Ti3CrCN (Amm2)

This crystal was built from Ti3MoCN (Amm2; itself made from Ti2N by substitution) by replacing Mo by Cr.

PBEsol: plane-wave DFT (our DFT code), gave the structure
HSE06: hybrid DFT (our DFT code), at the PBEsol geometry
MACE-MPA-0: machine-learned potential, relaxed for itself

Computing times, on virtual CPUs of a shared AMD EPYC server
Method | k-points | One run
PBEsol (our DFT code) | 12×8×8 | 1.8 min on 1 CPU
r2SCAN (VASP) | 12×8×8 | not given
HSE06 (our DFT code) | 10×7×7 | 2.2 min on 6 CPUs
MACE-MPA-0 | n/a | under 1 s on 1 CPU
PBEsol+DMFT (w2dynamics) | 14×8×8 | not given
One run is the wall time to compute the 6-atom cell from scratch, at fixed geometry with those k-points, plus any analysis of its bands, orbitals and charges, which differs between methods. DMFT's k-points and times are for primitive cells, which can have fewer atoms, and one run covers its bands and all the iterations of its loop.

A machine-learned potential finds that this structure, once disturbed, distorts and gains at least 16 meV per atom. The formation energy's elemental references include diamond-cubic C. HSE06 tends to make a metal's bands too wide and its moments too large, so a GGA is often nearer to measurement. The density of states is a broadened average over interpolated bands, and can be 20% or more from the value at the Fermi level itself. Bulk Ti3CrCN was computed with parallel spins. At its relaxed geometry under PBEsol, one antiparallel start ends within 15 meV per magnetic atom, so the true order is left open.

The crystal is orthorhombic (Amm2). Its primitive cell in JSON:
{"lattice_angstrom": [[2.9869, 0.0, 0.0], [0.0, 3.4938, 3.336], [0.0, -3.4938, 3.336]], "species": ["C", "N", "Ti", "Ti", "Ti", "Cr"], "fractional": [[0.5, 0.515, 0.515], [0.0, 0.9937, 0.9937], [0.5, 0.7938, 0.1973], [0.5, 0.1973, 0.7938], [0.0, 0.2978, 0.2978], [0.0, 0.7024, 0.7024]]}

Formation energy (eV/atom): PBEsol gives −0.943, MACE-MPA-0 gives −0.856
Spin moment per atom (μB): PBEsol gives 0.06, HSE06 gives 0.16
Volume per atom (Å³): PBEsol gives 11.60, MACE-MPA-0 gives 11.82
Density of states at E_F (states/eV per atom): PBEsol gives 0.54, HSE06 gives 0.28

It has no band gap in PBEsol, and the states at the Fermi level are mainly Ti d and Cr d. It has none in HSE06 either. Dynamical mean-field theory (PBEsol+DMFT in w2dynamics; U = 5.7 eV and J = 0.7 eV on Cr d; U = 4.6 eV and J = 0.57 eV on Ti d; a static U of 6 eV on N p) describes the paramagnet at 600 K. Such results depend on U and J, and some true Mott insulators stay metals. The paramagnet is a Fermi liquid. It has a mass enhancement of 1.4 and no large unscreened d moment.

At 0 K, MACE-MPA-0 finds it unstable, with imaginary vibration at the zone centre (down to 41i cm⁻¹).